Relaxed structures: ZrTaW4N6

Biaxial strain was applied to ZrTaW4N6 in the (0001) plane. Positive strain is tensile. The atoms and the rest of the lattice relaxed, so that the only stress is the imposed one.

ZrTaW4N6 (P3m1), relaxed in PBEsol (GPAW):
{"group": "P3m1", "cell": {"a": 2.922, "c": 16.767}, "sites": [["N", "1a", 0, 0, 0.1779], ["N", "1a", 0, 0, 0.3365], ["N", "1a", 0, 0, 0.4994], ["N", "1a", 0, 0, 0.6635], ["N", "1a", 0, 0, 0.8318], ["N", "1a", 0, 0, 0.9898], ["Ta", "1b", "1/3", "2/3", 0.7473], ["W", "1b", "1/3", "2/3", 0.4178], ["W", "1c", "2/3", "1/3", 0.2517], ["W", "1c", "2/3", "1/3", 0.5853], ["W", "1c", "2/3", "1/3", 0.915], ["Zr", "1b", "1/3", "2/3", 0.084]]}

ZrTaW4N6 (P3m1), +0.5% biaxial strain in the (0001) plane, relaxed in PBEsol (GPAW):
{"group": "P3m1", "cell": {"a": 2.937, "c": 16.69}, "sites": [["N", "1a", 0, 0, 0.1779], ["N", "1a", 0, 0, 0.3367], ["N", "1a", 0, 0, 0.4996], ["N", "1a", 0, 0, 0.6633], ["N", "1a", 0, 0, 0.8316], ["N", "1a", 0, 0, 0.9899], ["Ta", "1b", "1/3", "2/3", 0.7472], ["W", "1b", "1/3", "2/3", 0.4181], ["W", "1c", "2/3", "1/3", 0.2517], ["W", "1c", "2/3", "1/3", 0.5849], ["W", "1c", "2/3", "1/3", 0.9151], ["Zr", "1b", "1/3", "2/3", 0.084]]}

ZrTaW4N6 (P3m1), +1% biaxial strain in the (0001) plane, relaxed in PBEsol (GPAW):
{"group": "P3m1", "cell": {"a": 2.952, "c": 16.62}, "sites": [["N", "1a", 0, 0, 0.1779], ["N", "1a", 0, 0, 0.3369], ["N", "1a", 0, 0, 0.4997], ["N", "1a", 0, 0, 0.6631], ["N", "1a", 0, 0, 0.8314], ["N", "1a", 0, 0, 0.9901], ["Ta", "1b", "1/3", "2/3", 0.7471], ["W", "1b", "1/3", "2/3", 0.4183], ["W", "1c", "2/3", "1/3", 0.2516], ["W", "1c", "2/3", "1/3", 0.5846], ["W", "1c", "2/3", "1/3", 0.9151], ["Zr", "1b", "1/3", "2/3", 0.0842]]}

ZrTaW4N6 (P3m1), +1.5% biaxial strain in the (0001) plane, relaxed in PBEsol (GPAW):
{"group": "P3m1", "cell": {"a": 2.966, "c": 16.552}, "sites": [["N", "1a", 0, 0, 0.1778], ["N", "1a", 0, 0, 0.3371], ["N", "1a", 0, 0, 0.4999], ["N", "1a", 0, 0, 0.6629], ["N", "1a", 0, 0, 0.8313], ["N", "1a", 0, 0, 0.9902], ["Ta", "1b", "1/3", "2/3", 0.7471], ["W", "1b", "1/3", "2/3", 0.4187], ["W", "1c", "2/3", "1/3", 0.2514], ["W", "1c", "2/3", "1/3", 0.5841], ["W", "1c", "2/3", "1/3", 0.9152], ["Zr", "1b", "1/3", "2/3", 0.0843]]}

ZrTaW4N6 (P3m1), +1.5% biaxial strain in the (0001) plane, other dimensions held, relaxed in PBEsol (GPAW):
{"group": "P3m1", "cell": {"a": 2.966, "c": 16.767}, "sites": [["N", "1a", 0, 0, 0.1784], ["N", "1a", 0, 0, 0.3371], ["N", "1a", 0, 0, 0.4995], ["N", "1a", 0, 0, 0.663], ["N", "1a", 0, 0, 0.8313], ["N", "1a", 0, 0, 0.9896], ["Ta", "1b", "1/3", "2/3", 0.7469], ["W", "1b", "1/3", "2/3", 0.4182], ["W", "1c", "2/3", "1/3", 0.2518], ["W", "1c", "2/3", "1/3", 0.585], ["W", "1c", "2/3", "1/3", 0.915], ["Zr", "1b", "1/3", "2/3", 0.0842]]}
